Monoclinic Be2Gd2O5 from first principles

The starting structure is that of Be2La2O5 (C2/c), with La replaced by Gd.

Method
VASP relaxed the atoms and the lattice in PBE+U, with PBE PAW potentials (Be, O, Gd), a 520 eV cutoff, Gaussian smearing of 0.05 eV, U = 6 eV on Gd f and 5×5×3 k-points along the computed cell's own vectors. The spins are collinear and spin–orbit coupling is left out, so no moment has an orbital part. An atom's moment is the part within a sphere round it, so the atoms' moments needn't add up to the cell's. In a test, a search of spin orders like the one below ended with antiparallel spins for three in four known antiferromagnets, and with parallel ones for seven in eight ferromagnets.

Computing times, on virtual CPUs of a shared server
Method | k-points | Work | Runs | Total CPU time
PBE+U (VASP) | 5×5×3 | 1 cell of 18 atoms, relaxed | 4 | 3.7 h
A total includes any relaxation, mostly from another method's geometry, and further runs for band edges, spin states, other properties or references, whose cells and meshes can differ.

The PBE+U formation energy is against the pure elements, each relaxed by the same method. It includes the fitted corrections of Wang et al. (2021) that the Materials Project uses: −0.687 eV for each O. In a test on known compounds, such values lay typically 0.05 eV per atom from measured enthalpies, and over 0.18 in one case of ten. It doesn't show whether the crystal is stable against other compounds.

Structure
The crystal is monoclinic (C2/c). Its 18-atom cell in POSCAR format:
Be2Gd2O5
1.0
3.7802 -3.5779 0.0781
3.7802 3.5779 0.0781
0.0152 0 7.1853
Be O Gd
4 10 4
Direct
0.248 0.6931 0.5278
0.3069 0.752 0.9722
0.6931 0.248 0.0278
0.752 0.3069 0.4722
0.234 0.766 0.75
0.766 0.234 0.25
0.5 0.5 0.5
0.5 0.5 0
0.0427 0.7333 0.092
0.2667 0.9573 0.408
0.9573 0.2667 0.908
0.7333 0.0427 0.592
0 0.5 0.5
0.5 0 0
0.7197 0.8065 0.3149
0.1935 0.2803 0.1851
0.2803 0.1935 0.6851
0.8065 0.7197 0.8149

Spin moments in μB, in the same order of atoms:
PBE+U: 0.00 0.00 0.00 0.00 −0.02 −0.02 −0.02 −0.02 −0.02 −0.02 −0.02 −0.02 −0.02 −0.02 6.84 6.84 6.84 6.84

Results
Property | Method and value
Net spin moment of the 18-atom cell | PBE+U gives 28.00 μB
Formation energy | PBE+U gives −3.455 eV/atom
Volume | PBE+U gives 10.80 Å³ per atom

In PBE+U the state given has parallel spins, and a gap at the computed k-points. Its spins started with sizes of 7 μB on Gd. The crystal was first relaxed from a start with parallel spins, and two other patterns of signs were then tried at that geometry. The first state is the one given. The nearest other had antiparallel spins that cancel, and lay within 1 meV per atom of Gd of it, above or below. So small a difference leaves the true order open. The relaxation kept the symmetry of the atoms and their starting spins. Any distortions of under 0.02 Å were then averaged out.